Relaxed structures: Ba2PbTiO6

A uniaxial stress strained Ba2PbTiO6 along [100]. Positive strain is tensile. The atoms and the rest of the lattice relaxed, so that the only stress is the imposed one.

Ba2PbTiO6 (Pmm2), unstable to distortion according to a learned potential, relaxed in PBEsol (VASP):
{"group": "Pmm2", "cell": {"a": 4.135, "b": 8.175, "c": 4.221}, "sites": [["Ba", "2h", 0.5, 0.2381, 0.5892], ["O", "1a", 0, 0, 0.5414], ["O", "1b", 0, 0.5, 0.5723], ["O", "1c", 0.5, 0, 0.0698], ["O", "1d", 0.5, 0.5, 0.0672], ["O", "2g", 0, 0.2322, 0.0523], ["Pb", "1b", 0, 0.5, 0.0748], ["Ti", "1a", 0, 0, 0.1115]]}

Ba2PbTiO6 (Pmm2), -1.2% uniaxial strain along [100], relaxed in r2SCAN (VASP):
{"group": "Pmm2", "cell": {"a": 4.104, "b": 8.246, "c": 4.256}, "sites": [["Ba", "2h", 0.5, 0.2389, 0.5865], ["O", "1a", 0, 0, 0.5386], ["O", "1b", 0, 0.5, 0.5726], ["O", "1c", 0.5, 0, 0.0671], ["O", "1d", 0.5, 0.5, 0.0696], ["O", "2g", 0, 0.2327, 0.0567], ["Pb", "1b", 0, 0.5, 0.0748], ["Ti", "1a", 0, 0, 0.111]]}

Ba2PbTiO6 (Pmm2), -1.2% uniaxial strain along [100], relaxed in PBEsol (VASP):
{"group": "Pmm2", "cell": {"a": 4.086, "b": 8.202, "c": 4.237}, "sites": [["Ba", "2h", 0.5, 0.238, 0.5911], ["O", "1a", 0, 0, 0.5416], ["O", "1b", 0, 0.5, 0.5731], ["O", "1c", 0.5, 0, 0.0678], ["O", "1d", 0.5, 0.5, 0.0537], ["O", "2g", 0, 0.2323, 0.0556], ["Pb", "1b", 0, 0.5, 0.0774], ["Ti", "1a", 0, 0, 0.1129]]}

Ba2PbTiO6 (Pmm2), -2.4% uniaxial strain along [100], relaxed in r2SCAN (VASP):
{"group": "Pmm2", "cell": {"a": 4.054, "b": 8.273, "c": 4.273}, "sites": [["Ba", "2h", 0.5, 0.2389, 0.5877], ["O", "1a", 0, 0, 0.538], ["O", "1b", 0, 0.5, 0.5732], ["O", "1c", 0.5, 0, 0.0647], ["O", "1d", 0.5, 0.5, 0.0624], ["O", "2g", 0, 0.2328, 0.0589], ["Pb", "1b", 0, 0.5, 0.0767], ["Ti", "1a", 0, 0, 0.1118]]}

Ba2PbTiO6 (Pmm2), -2.4% uniaxial strain along [100], relaxed in PBEsol (VASP):
{"group": "Pmm2", "cell": {"a": 4.036, "b": 8.232, "c": 4.265}, "sites": [["Ba", "2h", 0.5, 0.2373, 0.5964], ["O", "1a", 0, 0, 0.5428], ["O", "1b", 0, 0.5, 0.5738], ["O", "1c", 0.5, 0, 0.0665], ["O", "1d", 0.5, 0.5, 0.0216], ["O", "2g", 0, 0.2322, 0.0611], ["Pb", "1b", 0, 0.5, 0.0832], ["Ti", "1a", 0, 0, 0.1171]]}

Ba2PbTiO6 (Pmm2), -3.6% uniaxial strain along [100], relaxed in r2SCAN (VASP):
{"group": "Pmm2", "cell": {"a": 4.004, "b": 8.301, "c": 4.306}, "sites": [["Ba", "2h", 0.5, 0.2384, 0.5939], ["O", "1a", 0, 0, 0.5392], ["O", "1b", 0, 0.5, 0.5733], ["O", "1c", 0.5, 0, 0.0634], ["O", "1d", 0.5, 0.5, 0.0274], ["O", "2g", 0, 0.2328, 0.0643], ["Pb", "1b", 0, 0.5, 0.0838], ["Ti", "1a", 0, 0, 0.1166]]}

Ba2PbTiO6 (Pmm2), -3.6% uniaxial strain along [100], relaxed in PBEsol (VASP):
{"group": "Pmm2", "cell": {"a": 3.987, "b": 8.26, "c": 4.302}, "sites": [["Ba", "2h", 0.5, 0.2367, 0.6008], ["O", "1a", 0, 0, 0.5423], ["O", "1b", 0, 0.5, 0.5737], ["O", "1c", 0.5, 0, 0.0641], ["O", "1d", 0.5, 0.5, 0.9987], ["O", "2g", 0, 0.2322, 0.0652], ["Pb", "1b", 0, 0.5, 0.0886], ["Ti", "1a", 0, 0, 0.1205]]}

Ba2PbTiO6 (Pmm2), -3.6% uniaxial strain along [100], other dimensions held, relaxed in r2SCAN (VASP):
{"group": "Pmm2", "cell": {"a": 4.004, "b": 8.22, "c": 4.241}, "sites": [["Ba", "2h", 0.5, 0.2392, 0.5864], ["O", "1a", 0, 0, 0.5425], ["O", "1b", 0, 0.5, 0.5735], ["O", "1c", 0.5, 0, 0.0642], ["O", "1d", 0.5, 0.5, 0.0557], ["O", "2g", 0, 0.2332, 0.0615], ["Pb", "1b", 0, 0.5, 0.0778], ["Ti", "1a", 0, 0, 0.1105]]}

Ba2PbTiO6 (Pmm2), -3.6% uniaxial strain along [100], other dimensions held, relaxed in PBEsol (VASP):
{"group": "Pmm2", "cell": {"a": 3.987, "b": 8.175, "c": 4.221}, "sites": [["Ba", "2h", 0.5, 0.2375, 0.593], ["O", "1a", 0, 0, 0.548], ["O", "1b", 0, 0.5, 0.575], ["O", "1c", 0.5, 0, 0.0662], ["O", "1d", 0.5, 0.5, 0.0164], ["O", "2g", 0, 0.2327, 0.0645], ["Pb", "1b", 0, 0.5, 0.0847], ["Ti", "1a", 0, 0, 0.1148]]}
